Relaxed structures: Na6H2ClF3

In Na6H2ClF3, every Na atom was replaced by Li, K or Cs. Each began in the structure of Na6H2ClF3, and the atoms and the lattice relaxed within its symmetry.

Na6H2ClF3 (Cm), relaxed in r2SCAN+D3(BJ):
{"group": "Cm", "cell": {"a": 17.59, "b": 3.412, "c": 5.927, "beta": 109.39}, "sites": [["Cl", "2a", 0.082, 0, 0.415], ["F", "2a", 0.0809, 0.5, 0.9138], ["F", "2a", 0.4113, 0.5, 0.5828], ["F", "2a", 0.4148, 0, 0.0737], ["H", "2a", 0.2545, 0.5, 0.7625], ["H", "2a", 0.2568, 0, 0.2513], ["Na", "2a", 0.1677, 0, 0.8616], ["Na", "2a", 0.1789, 0.5, 0.319], ["Na", "2a", 0.3326, 0, 0.6772], ["Na", "2a", 0.3405, 0.5, 0.1626], ["Na", "2a", 0.4854, 0, 0.5097], ["Na", "2a", 0.4946, 0.5, 0.9706]]}

Li6H2ClF3 (Cm), relaxed in PBEsol:
{"group": "Cm", "cell": {"a": 15.564, "b": 3.01, "c": 5.252, "beta": 108.01}, "sites": [["Cl", "2a", 0.0851, 0, 0.4015], ["F", "2a", 0.0724, 0.5, 0.8847], ["F", "2a", 0.4091, 0, 0.0657], ["F", "2a", 0.4127, 0.5, 0.5843], ["H", "2a", 0.2555, 0, 0.25], ["H", "2a", 0.2559, 0.5, 0.7592], ["Li", "2a", 0.1598, 0, 0.8658], ["Li", "2a", 0.1941, 0.5, 0.3742], ["Li", "2a", 0.3364, 0, 0.6915], ["Li", "2a", 0.3378, 0.5, 0.1503], ["Li", "2a", 0.4864, 0, 0.5124], ["Li", "2a", 0.4949, 0.5, 0.9606]]}

Li6H2ClF3 (Cm), relaxed in r2SCAN:
{"group": "Cm", "cell": {"a": 15.61, "b": 3.015, "c": 5.268, "beta": 107.86}, "sites": [["Cl", "2a", 0.085, 0, 0.4004], ["F", "2a", 0.0712, 0.5, 0.8826], ["F", "2a", 0.4093, 0, 0.0643], ["F", "2a", 0.4134, 0.5, 0.5853], ["H", "2a", 0.2554, 0, 0.2488], ["H", "2a", 0.2574, 0.5, 0.7582], ["Li", "2a", 0.1576, 0, 0.8666], ["Li", "2a", 0.1952, 0.5, 0.379], ["Li", "2a", 0.3373, 0, 0.6923], ["Li", "2a", 0.3377, 0.5, 0.1475], ["Li", "2a", 0.4865, 0, 0.5141], ["Li", "2a", 0.494, 0.5, 0.9608]]}

Li6H2ClF3 (Cm), relaxed in r2SCAN+D3(BJ):
{"group": "Cm", "cell": {"a": 15.468, "b": 2.996, "c": 5.191, "beta": 108.22}, "sites": [["Cl", "2a", 0.0855, 0, 0.4021], ["F", "2a", 0.0717, 0.5, 0.8845], ["F", "2a", 0.4099, 0, 0.0683], ["F", "2a", 0.4122, 0.5, 0.5819], ["H", "2a", 0.2555, 0, 0.2497], ["H", "2a", 0.2573, 0.5, 0.7606], ["Li", "2a", 0.1592, 0, 0.8691], ["Li", "2a", 0.1948, 0.5, 0.3759], ["Li", "2a", 0.3364, 0, 0.6915], ["Li", "2a", 0.3376, 0.5, 0.1513], ["Li", "2a", 0.4853, 0, 0.5062], ["Li", "2a", 0.4945, 0.5, 0.9589]]}

K6H2ClF3 (Cm), relaxed in PBEsol:
{"group": "Cm", "cell": {"a": 20.404, "b": 3.927, "c": 6.858, "beta": 109.44}, "sites": [["Cl", "2a", 0.0812, 0, 0.4141], ["F", "2a", 0.0803, 0.5, 0.9137], ["F", "2a", 0.4127, 0.5, 0.584], ["F", "2a", 0.4162, 0, 0.0754], ["H", "2a", 0.252, 0.5, 0.7584], ["H", "2a", 0.2575, 0, 0.2527], ["K", "2a", 0.1652, 0, 0.8562], ["K", "2a", 0.1754, 0.5, 0.3184], ["K", "2a", 0.3349, 0, 0.6768], ["K", "2a", 0.3422, 0.5, 0.1666], ["K", "2a", 0.4871, 0, 0.5095], ["K", "2a", 0.4952, 0.5, 0.9742]]}

K6H2ClF3 (Cm), relaxed in r2SCAN:
{"group": "Cm", "cell": {"a": 20.473, "b": 3.955, "c": 6.885, "beta": 109.37}, "sites": [["Cl", "2a", 0.0806, 0, 0.4136], ["F", "2a", 0.08, 0.5, 0.9133], ["F", "2a", 0.4121, 0.5, 0.5837], ["F", "2a", 0.417, 0, 0.0756], ["H", "2a", 0.252, 0.5, 0.7592], ["H", "2a", 0.2584, 0, 0.2535], ["K", "2a", 0.1648, 0, 0.8574], ["K", "2a", 0.1754, 0.5, 0.317], ["K", "2a", 0.3354, 0, 0.6777], ["K", "2a", 0.3434, 0.5, 0.1676], ["K", "2a", 0.4861, 0, 0.5093], ["K", "2a", 0.4949, 0.5, 0.9721]]}

K6H2ClF3 (Cm), relaxed in r2SCAN+D3(BJ):
{"group": "Cm", "cell": {"a": 20.295, "b": 3.925, "c": 6.825, "beta": 109.36}, "sites": [["Cl", "2a", 0.0809, 0, 0.4138], ["F", "2a", 0.08, 0.5, 0.9133], ["F", "2a", 0.4113, 0.5, 0.583], ["F", "2a", 0.4173, 0, 0.0758], ["H", "2a", 0.2515, 0.5, 0.7592], ["H", "2a", 0.259, 0, 0.2539], ["K", "2a", 0.1652, 0, 0.8586], ["K", "2a", 0.1761, 0.5, 0.3171], ["K", "2a", 0.3348, 0, 0.6775], ["K", "2a", 0.3433, 0.5, 0.1671], ["K", "2a", 0.4858, 0, 0.5092], ["K", "2a", 0.4949, 0.5, 0.9715]]}

Cs6H2ClF3 (Cm), relaxed in PBEsol:
{"group": "Cm", "cell": {"a": 22.82, "b": 4.374, "c": 7.64, "beta": 109.46}, "sites": [["Cl", "2a", 0.0817, 0, 0.4148], ["Cs", "2a", 0.1642, 0, 0.8583], ["Cs", "2a", 0.1759, 0.5, 0.3186], ["Cs", "2a", 0.3352, 0, 0.6775], ["Cs", "2a", 0.3426, 0.5, 0.1659], ["Cs", "2a", 0.487, 0, 0.5087], ["Cs", "2a", 0.4954, 0.5, 0.9743], ["F", "2a", 0.0797, 0.5, 0.9128], ["F", "2a", 0.4116, 0.5, 0.5821], ["F", "2a", 0.4177, 0, 0.0772], ["H", "2a", 0.2497, 0.5, 0.755], ["H", "2a", 0.2593, 0, 0.2547]]}

Cs6H2ClF3 (Cm), relaxed in r2SCAN:
{"group": "Cm", "cell": {"a": 23.112, "b": 4.432, "c": 7.74, "beta": 109.48}, "sites": [["Cl", "2a", 0.0811, 0, 0.4139], ["Cs", "2a", 0.1632, 0, 0.8588], ["Cs", "2a", 0.1756, 0.5, 0.3164], ["Cs", "2a", 0.336, 0, 0.6792], ["Cs", "2a", 0.3441, 0.5, 0.1668], ["Cs", "2a", 0.4863, 0, 0.5091], ["Cs", "2a", 0.4951, 0.5, 0.9726], ["F", "2a", 0.0791, 0.5, 0.9123], ["F", "2a", 0.4112, 0.5, 0.5819], ["F", "2a", 0.4187, 0, 0.0783], ["H", "2a", 0.2493, 0.5, 0.7554], ["H", "2a", 0.2602, 0, 0.2551]]}

Cs6H2ClF3 (Cm), relaxed in r2SCAN+D3(BJ):
{"group": "Cm", "cell": {"a": 22.951, "b": 4.403, "c": 7.683, "beta": 109.52}, "sites": [["Cl", "2a", 0.0815, 0, 0.4142], ["Cs", "2a", 0.1637, 0, 0.8602], ["Cs", "2a", 0.1763, 0.5, 0.3165], ["Cs", "2a", 0.3353, 0, 0.6793], ["Cs", "2a", 0.3438, 0.5, 0.1658], ["Cs", "2a", 0.486, 0, 0.5085], ["Cs", "2a", 0.4951, 0.5, 0.9719], ["F", "2a", 0.0793, 0.5, 0.9128], ["F", "2a", 0.4102, 0.5, 0.5807], ["F", "2a", 0.4193, 0, 0.0793], ["H", "2a", 0.2488, 0.5, 0.7551], ["H", "2a", 0.2609, 0, 0.2556]]}
